Relaxed structures: B13C2

The amount of N in B13C2 was varied, by putting it in place of one B atom (next to 6 B) in cells of 60 and 15 atoms. In each cell the atoms and the lattice relaxed.

B13C2 (R-3m), relaxed in LDA (GPAW):
{"group": "R-3m", "cell": {"a": 5.59, "c": 11.955}, "sites": [["B", "3a", 0, 0, 0], ["B", "18h", 0.0096, 0.5048, 0.8084], ["B", "18h", 0.1053, 0.2105, 0.3868], ["C", "6c", 0, 0, 0.1198]]}

B13C2 (R-3m), relaxed in TM (VASP):
{"group": "R-3m", "cell": {"a": 5.624, "c": 12.028}, "sites": [["B", "3a", 0, 0, 0], ["B", "18h", 0.0096, 0.5048, 0.8085], ["B", "18h", 0.1057, 0.2113, 0.3863], ["C", "6c", 0, 0, 0.12]]}

N substituting for B (next to 6 B) in B13C2 (R-3m), 1.92% N, relaxed in r2SCAN (our DFT code):
60
Lattice="5.5952 3.271 -4.0028 0.0352 6.481 4.0028 5.6483 -3.261 4.0846" pbc="T T T"
C 5.606 3.265 -2.57
B 4.241 2.463 -2.318
B 5.618 4.848 -2.318
B 6.956 2.485 -2.238
B 1.94 2.127 -0.654
B 4.758 7.008 -0.654
B 2.801 0.583 -0.627
B 3.739 2.145 -0.644
B 5.643 5.441 -0.644
B 6.526 7.035 -0.627
B 8.393 0.619 -0.548
B 7.476 2.185 -0.542
B 9.291 2.174 -0.548
B 4.723 2.707 0.653
N 6.513 2.741 0.723
B 5.647 4.308 0.653
C 2.863 4.848 1.393
C 5.646 -0.001 1.463
C 8.454 4.863 1.463
B 1.475 4.082 1.692
B 4.226 4.061 1.718
B 2.833 6.434 1.692
B 4.245 -0.786 1.768
B 7.004 -0.809 1.774
B 5.619 1.539 1.781
B 7.107 4.117 1.781
B 9.833 4.091 1.774
B 8.434 6.469 1.768
B 1.475 2.419 2.292
B 4.22 2.42 2.333
B 5.645 4.887 2.333
B 4.273 7.265 2.292
B 8.452 0.033 2.374
B 2.803 0.052 2.375
B 7.088 2.409 2.357
B 9.828 2.416 2.374
B 6.986 7.298 2.375
C 2.841 1.644 2.6
C 8.433 1.632 2.602
C 5.627 6.469 2.6
B 5.655 2.201 3.409
B 4.745 3.762 3.405
B 6.552 3.755 3.409
B 8.463 1.615 4.044
B 2.871 1.666 4.03
B 5.622 6.433 4.03
B 5.647 -3.26 4.083
B 4.775 -0.526 4.707
B 6.542 -0.513 4.727
B 5.677 1.04 4.695
B 1.947 4.346 4.699
B 3.753 4.335 4.694
B 7.569 4.315 4.695
B 9.346 4.343 4.727
B 2.841 5.893 4.699
B 8.473 5.88 4.707
B 5.677 1.653 6.382
B 4.281 4.03 6.378
B 7.037 4.009 6.382
C 5.654 3.237 6.654

N substituting for B (next to 6 B) in B13C2 (R-3m), 1.92% N, relaxed in TM (VASP):
60
Lattice="5.5706 3.2568 -3.9817 0.0352 6.4527 3.9817 5.6311 -3.2511 4.0702" pbc="T T T"
C 5.584 3.249 -2.542
B 4.221 2.45 -2.309
B 5.594 4.829 -2.309
B 6.93 2.472 -2.22
B 2.79 0.575 -0.616
B 1.93 2.12 -0.642
B 3.725 2.134 -0.635
B 5.62 5.417 -0.635
B 4.735 6.978 -0.642
B 6.503 7.005 -0.616
B 8.356 0.612 -0.532
B 7.445 2.174 -0.528
B 9.254 2.167 -0.532
B 4.709 2.691 0.647
B 5.63 4.286 0.647
N 6.487 2.728 0.716
C 2.856 4.824 1.396
C 5.63 -0.007 1.47
C 8.427 4.838 1.47
B 4.214 4.04 1.713
B 1.469 4.064 1.683
B 2.821 6.405 1.683
B 4.23 -0.783 1.766
B 6.983 -0.812 1.775
B 5.601 1.532 1.772
B 7.08 4.093 1.772
B 9.801 4.068 1.775
B 8.399 6.438 1.766
B 1.468 2.41 2.276
B 4.207 2.406 2.324
B 7.059 2.397 2.346
B 5.625 4.863 2.324
B 4.253 7.233 2.276
B 2.792 0.049 2.368
B 8.422 0.027 2.37
B 9.794 2.402 2.37
B 6.959 7.266 2.368
C 2.83 1.638 2.575
C 8.401 1.622 2.579
C 5.602 6.44 2.575
B 5.633 2.188 3.402
B 4.727 3.744 3.396
B 6.528 3.737 3.402
B 8.433 1.604 4.027
B 2.866 1.666 4.011
B 5.596 6.394 4.011
B 5.629 -3.25 4.068
B 4.758 -0.528 4.682
B 6.525 -0.515 4.699
B 5.66 1.033 4.672
B 1.938 4.322 4.672
B 3.738 4.315 4.67
B 7.541 4.292 4.672
B 9.315 4.316 4.699
B 2.832 5.87 4.672
B 8.442 5.853 4.682
B 5.661 1.64 6.358
B 4.262 4.012 6.352
B 7.015 3.987 6.358
C 5.631 3.222 6.611

N substituting for B (next to 6 B) in B13C2 (R-3m), 1.92% N, relaxed in LDA (CP2K):
60
Lattice="5.5397 3.2382 -3.9579 0.0346 6.4166 3.9579 5.5932 -3.2292 4.0394" pbc="T T T"
C 5.551 3.232 -2.534
B 4.197 2.437 -2.295
B 5.563 4.802 -2.295
B 6.888 2.46 -2.209
B 2.774 0.581 -0.623
B 1.922 2.106 -0.646
B 3.699 2.121 -0.638
B 5.587 5.391 -0.638
B 4.711 6.937 -0.646
B 6.458 6.962 -0.623
B 8.309 0.618 -0.542
B 9.193 2.15 -0.542
B 7.395 2.167 -0.528
B 4.686 2.68 0.645
B 5.596 4.257 0.645
N 6.444 2.716 0.712
C 2.837 4.799 1.383
C 5.59 -0.004 1.455
C 8.372 4.816 1.455
B 4.201 -0.778 1.749
B 1.46 4.04 1.671
B 4.188 4.019 1.699
B 2.805 6.37 1.671
B 8.349 6.406 1.749
B 6.937 -0.803 1.755
B 5.567 1.525 1.758
B 9.738 4.048 1.755
B 7.037 4.072 1.758
B 8.37 0.029 2.35
B 1.459 2.396 2.266
B 4.183 2.395 2.307
B 7.017 2.385 2.329
B 9.734 2.392 2.35
B 5.591 4.835 2.307
B 4.229 7.193 2.266
B 2.774 0.051 2.353
B 6.917 7.227 2.353
C 2.815 1.63 2.564
C 8.35 1.615 2.565
C 5.57 6.402 2.564
B 5.6 2.182 3.369
B 4.701 3.723 3.367
B 6.485 3.714 3.369
B 8.378 1.599 3.998
B 2.846 1.66 3.985
B 5.56 6.36 3.985
B 5.621 1.025 4.644
B 3.713 4.293 4.643
B 7.497 4.274 4.644
B 4.731 -0.519 4.657
B 6.478 -0.509 4.671
B 1.929 4.306 4.651
B 9.254 4.299 4.671
B 2.81 5.831 4.651
B 8.389 5.817 4.657
B 5.622 1.634 6.312
B 4.236 3.991 6.309
B 6.97 3.969 6.312
C 5.598 3.205 6.572
B 5.628 3.187 7.995

N substituting for B (next to 6 B) in B13C2 (R-3m), 7.69% N, relaxed in r2SCAN (our DFT code) (doubtful):
15
Lattice="2.9163 1.5437 4.0342 -2.6531 1.5318 3.8544 0.1213 -3.2975 4.0342" pbc="T T T"
C 0.215 -0.124 1.381
N 0.995 -0.574 4.531
B -0.657 -0.837 4.577
B 0.396 0.988 4.577
B -1.12 0.647 5.551
B 0.072 -1.949 5.826
B 1.724 0.912 5.826
B 1.577 -0.911 6.126
B -1.252 -0.968 6.282
B 0.212 1.569 6.282
B 0.225 -1.182 7.325
B -0.699 0.403 7.291
B 1.136 0.396 7.325
B 2.678 -1.546 8.137
C 0.229 -0.132 10.491

N substituting for B (next to 6 B) in B13C2 (R-3m), 7.69% N, relaxed in PBEsol (our DFT code):
15
Lattice="2.9161 1.5197 4.0218 -2.639 1.5236 3.8264 0.1419 -3.2853 4.0218" pbc="T T T"
C 0.248 -0.143 1.364
N 0.997 -0.576 4.505
B -0.626 -0.889 4.551
B 0.457 0.986 4.551
B -1.082 0.625 5.509
B 0.09 -1.978 5.815
B 1.758 0.911 5.815
B 1.587 -0.916 6.079
B -1.235 -0.977 6.257
B 0.228 1.558 6.257
B 0.244 -1.18 7.295
B -0.679 0.392 7.252
B 1.144 0.379 7.295
B 2.618 -1.511 8.141
C 0.243 -0.14 10.449

N substituting for B (next to 6 B) in B13C2 (R-3m), 7.69% N, relaxed in LDA (GPAW):
15
Lattice="2.8944 1.508 3.9866 -2.6173 1.5111 3.7917 0.1412 -3.2607 3.9866" pbc="T T T"
C 0.245 -0.142 1.355
B -0.619 -0.883 4.511
N 0.989 -0.571 4.466
B 0.455 0.978 4.511
B -1.072 0.619 5.461
B 0.093 -1.96 5.761
B 1.744 0.899 5.761
B 1.576 -0.91 6.025
B -1.222 -0.969 6.201
B 0.228 1.543 6.201
B 0.243 -1.17 7.229
B -0.672 0.388 7.188
B 1.135 0.375 7.229
B 2.597 -1.499 8.071
C 0.245 -0.141 10.357

N substituting for B (next to 6 B) in B13C2 (R-3m), 7.69% N, relaxed in TM (VASP):
15
Lattice="2.9157 1.5025 4.0139 -2.6367 1.5223 3.8115 0.1566 -3.2763 4.0139" pbc="T T T"
C 0.269 -0.155 1.359
B -0.621 -0.905 4.535
N 1.001 -0.578 4.488
B 0.473 0.991 4.535
B -1.064 0.614 5.495
B 0.098 -1.986 5.797
B 1.769 0.908 5.797
B 1.59 -0.918 6.063
B -1.226 -0.98 6.243
B 0.236 1.552 6.243
B -0.665 0.384 7.232
B 0.248 -1.184 7.278
B 1.149 0.377 7.278
B 2.621 -1.514 8.138
C 0.246 -0.142 10.423

N substituting for B (next to 6 B) in B13C2 (R-3m), 7.69% N, relaxed in HSE06 (our DFT code):
15
Lattice="2.9103 1.5293 4.0225 -2.6413 1.525 3.8357 0.1307 -3.285 4.0225" pbc="T T T"
C 0.231 -0.133 1.368
N 0.994 -0.574 4.522
B -0.638 -0.855 4.56
B 0.421 0.98 4.56
B -1.101 0.636 5.528
B 0.075 -1.959 5.809
B 1.734 0.914 5.809
B 1.576 -0.91 6.093
B -1.243 -0.97 6.261
B 0.218 1.562 6.261
B 0.234 -1.182 7.298
B -0.689 0.398 7.265
B 1.141 0.389 7.298
B 2.653 -1.532 8.124
C 0.232 -0.134 10.453
